KNiCl3 (C2/m)

KNiCl3 was built from KFeCl3 (C2/m) by replacing Fe by Ni.

The geometry is from PBEsol (our DFT code, 420 eV cutoff) under symmetry constraints. Single-point runs followed with the hybrid HSE06 (Quantum ESPRESSO).

Computing times, on virtual CPUs of a shared AMD EPYC server
Method | k-points | One run
PBEsol (our DFT code) | 4×4×5 | not given
r2SCAN (Quantum ESPRESSO) | 4×4×5 | 5.1 min on 16 CPUs
HSE06 (Quantum ESPRESSO) | 2×2×3 | 6.7 min on 16 CPUs
M06-SX (VASP) | 2×2×3 | not given
PBEsol+DMFT (w2dynamics) | 8×6×6 | not given
One run is the wall time to compute the 10-atom cell from scratch, at fixed geometry with those k-points, plus any analysis of its bands, orbitals and charges, which differs between methods. DMFT's k-points and times are for primitive cells, which can have fewer atoms, and one run covers its bands and all the iterations of its loop.

A machine-learned potential finds that this structure, once disturbed, distorts and gains at least 9 meV per atom. Bulk KNiCl3 was computed with parallel spins. At its relaxed geometry under PBEsol, the lower of two antiparallel starts ends within 15 meV per magnetic atom, so the true order is left open. A review of the runs doubts the band gap from HSE06 (Quantum ESPRESSO) and M06-SX (VASP), as the run may have ended in a false, metastable or unconverged electronic or spin state.

Method | Band gap (eV) | Formation energy (eV/atom) | Spin moment per atom (μB) | Volume per atom (Å³)
PBEsol | 0.03 | −1.096 | 0.40 | 25.86
HSE06 | 0.98 | n/a | 0.40 | n/a

The PBEsol gap is so narrow that the bands may be crossed or inverted. The machine-learned potential SevenNet-0 disagrees on the volume per atom, giving 29.00 Å³. The hybrid M06-SX in the program VASP disagrees on the band gap, giving 1.26 eV. Dynamical mean-field theory (PBEsol+DMFT in w2dynamics; U = 8.9 eV and J = 0.93 eV on Ni d; a static U of 4 eV on Cl p) describes the paramagnet at 600 K. Such results depend on U and J, and a gap is typically 0.6 eV off. The paramagnet is an insulator, whose states are 42% Ni d just below the gap and 92% just above. It has a gap of about 4.3 eV and unscreened d moments of up to 1.9 μB.

At 0 K, PBEsol finds it unstable, with imaginary vibration at the zone centre (down to 41i cm⁻¹).

The crystal is monoclinic (C2/m). Its primitive cell in JSON:
{"lattice_angstrom": [[5.6203, -4.5898, -0.0273], [5.6203, 4.5898, -0.0273], [-0.2603, 0.0, 5.0135]], "species": ["Cl", "Cl", "Cl", "Cl", "Cl", "Cl", "K", "K", "Ni", "Ni"], "fractional": [[0.3907, 0.3907, 0.2285], [0.6093, 0.6093, 0.7715], [0.9157, 0.3206, 0.2325], [0.0843, 0.6794, 0.7675], [0.6794, 0.0843, 0.7675], [0.3206, 0.9157, 0.2325], [0.1739, 0.1739, 0.7467], [0.8261, 0.8261, 0.2533], [0.6506, 0.3494, 0.0], [0.3494, 0.6506, 0.0]]}